Crystal record: RuNiSi2 (Pmn21)

RuNiSi2 was derived from PtNiSi2 (Pmn21; itself made from NiSi by substitution) by replacing Pt by Ru.

Structure relaxed by PBE in the program VASP. Relaxed separately: the machine-learned potential PET-OMat-S.

Computing times, on virtual CPUs of a shared server
Method | k-points | One run
PBE (VASP) | 10×7×6 | 87 s on 2 CPUs
PET-OMat-S | n/a | under 1 s on 1 CPU
One run is the wall time to compute the 8-atom cell from scratch, at fixed geometry with those k-points, plus any analysis of its bands, orbitals and charges, which differs between methods.

The cell's proportions changed by 23% as it relaxed. The properties listed below are for a state with no moment on Ni.

{"space_group": "Pmn21 (No. 31)", "abc_angstrom": [3.049, 5.463, 6.245], "angles": [90, 90, 90], "sites": [["Si", "2a", 0, 0.9384, 0.4423], ["Si", "2a", 0, 0.4318, 0.0606], ["Ni", "2a", 0, 0.7518, 0.7996], ["Ru", "2a", 0, 0.2543, 0.6975]]}

Method | Formation energy (eV/atom) | Volume per atom (Å³) | Bulk modulus (GPa)
PBE | −0.589 | 13.00 | n/a
PET-OMat-S | −0.548 | 12.98 | 190

It has no band gap in PBE.

At 0 K, PET-OMat-S finds no imaginary vibration in a supercell of 16 atoms.